Relaxed structures: HfPtSSe3

In HfPtSSe3, every Hf atom was replaced by Ti or Zr. Each began in the structure of HfPtSSe3, and the atoms and the lattice relaxed within its symmetry.

TiPtSSe3 (P3m1), held on the lattice of HfPtSSe3, relaxed in PBE+D3(BJ) (VASP):
{"group": "P3m1", "cell": {"a": 3.69, "c": 11.186}, "sites": [["Pt", "1b", "1/3", "2/3", 0.4995], ["S", "1a", 0, 0, 0.8804], ["Se", "1a", 0, 0, 0.3805], ["Se", "1c", "2/3", "1/3", 0.1287], ["Se", "1c", "2/3", "1/3", 0.6191], ["Ti", "1b", "1/3", "2/3", 0.9918]]}
